Relaxed structures: RhTeCl

Shear strain was applied to RhTeCl between [001] and [010]. The strain is the decrease of the right angle between them, in hundredths of a radian. Only the atoms relaxed in the strained cells.

RhTeCl (C2/m), relaxed in HSE06+D3 (VASP):
{"group": "C2/m", "cell": {"a": 13.107, "b": 3.652, "c": 6.635, "beta": 118.09}, "sites": [["Cl", "4i", 0.1348, 0, 0.469], ["Rh", "4i", 0.2497, 0, 0.2563], ["Te", "4i", 0.1363, 0.5, 0.969]]}

RhTeCl (C2/m), relaxed in rev-vdW-DF2 (VASP):
{"group": "C2/m", "cell": {"a": 12.828, "b": 3.692, "c": 6.702, "beta": 119.48}, "sites": [["Cl", "4i", 0.1299, 0, 0.462], ["Rh", "4i", 0.2487, 0, 0.2538], ["Te", "4i", 0.1307, 0.5, 0.9624]]}

RhTeCl (C2/m), +1.2% shear strain between [001] and [010], relaxed in HSE06+D3 (VASP):
{"group": "P-1", "cell": {"a": 3.652, "b": 6.635, "c": 6.793, "alpha": 116.8, "beta": 105.27, "gamma": 90.69}, "sites": [["Cl", "2i", 0.1323, 0.469, 0.2696], ["Rh", "2i", 0.2512, 0.2562, 0.4994], ["Te", "2i", 0.3652, 0.031, 0.7273]]}

RhTeCl (C2/m), +1.2% shear strain between [001] and [010], relaxed in rev-vdW-DF2 (VASP):
{"group": "P-1", "cell": {"a": 3.693, "b": 6.663, "c": 6.702, "alpha": 118.05, "beta": 90.69, "gamma": 105.75}, "sites": [["Cl", "2i", 0.1274, 0.2597, 0.462], ["Rh", "2i", 0.2502, 0.4974, 0.2538], ["Te", "2i", 0.3707, 0.7387, 0.0376]]}

RhTeCl (C2/m), +1.2% shear strain between [001] and [010], relaxed in r2SCAN+D3(BJ) (VASP):
{"group": "P-1", "cell": {"a": 3.666, "b": 6.661, "c": 6.729, "alpha": 117.34, "beta": 105.48, "gamma": 90.69}, "sites": [["Cl", "2i", 0.1283, 0.4636, 0.2618], ["Rh", "2i", 0.2501, 0.2529, 0.497], ["Te", "2i", 0.3682, 0.0348, 0.7338]]}

RhTeCl (C2/m), +2.4% shear strain between [001] and [010], relaxed in HSE06+D3 (VASP):
{"group": "P-1", "cell": {"a": 3.652, "b": 6.636, "c": 6.783, "alpha": 116.64, "beta": 104.96, "gamma": 91.38}, "sites": [["Cl", "2i", 0.1297, 0.4689, 0.2695], ["Rh", "2i", 0.2528, 0.2563, 0.4994], ["Te", "2i", 0.3668, 0.031, 0.7273]]}

RhTeCl (C2/m), +2.4% shear strain between [001] and [010], relaxed in rev-vdW-DF2 (VASP):
{"group": "P-1", "cell": {"a": 3.693, "b": 6.653, "c": 6.702, "alpha": 117.88, "beta": 91.38, "gamma": 105.44}, "sites": [["Cl", "2i", 0.1248, 0.2596, 0.4619], ["Rh", "2i", 0.2516, 0.4974, 0.2538], ["Te", "2i", 0.372, 0.7386, 0.0376]]}

RhTeCl (C2/m), +2.4% shear strain between [001] and [010], relaxed in r2SCAN+D3(BJ) (VASP):
{"group": "P-1", "cell": {"a": 3.666, "b": 6.661, "c": 6.719, "alpha": 117.18, "beta": 105.17, "gamma": 91.38}, "sites": [["Cl", "2i", 0.1256, 0.4635, 0.2617], ["Rh", "2i", 0.2516, 0.2529, 0.4969], ["Te", "2i", 0.3696, 0.0349, 0.7338]]}

RhTeCl (C2/m), +3.6% shear strain between [001] and [010], relaxed in HSE06+D3 (VASP):
{"group": "P-1", "cell": {"a": 3.652, "b": 6.636, "c": 6.773, "alpha": 116.47, "beta": 104.66, "gamma": 92.06}, "sites": [["Cl", "2i", 0.1271, 0.4687, 0.2693], ["Rh", "2i", 0.2543, 0.2563, 0.4993], ["Te", "2i", 0.3683, 0.031, 0.7272]]}

RhTeCl (C2/m), +3.6% shear strain between [001] and [010], relaxed in rev-vdW-DF2 (VASP):
{"group": "P-1", "cell": {"a": 3.693, "b": 6.642, "c": 6.703, "alpha": 117.71, "beta": 92.06, "gamma": 105.12}, "sites": [["Cl", "2i", 0.1221, 0.2595, 0.4618], ["Rh", "2i", 0.2531, 0.4974, 0.2538], ["Te", "2i", 0.3734, 0.7386, 0.0376]]}

RhTeCl (C2/m), +3.6% shear strain between [001] and [010], relaxed in r2SCAN+D3(BJ) (VASP):
{"group": "P-1", "cell": {"a": 3.667, "b": 6.662, "c": 6.709, "alpha": 117.01, "beta": 104.86, "gamma": 92.06}, "sites": [["Cl", "2i", 0.1229, 0.4634, 0.2616], ["Rh", "2i", 0.2532, 0.2529, 0.4969], ["Te", "2i", 0.3709, 0.0349, 0.7337]]}
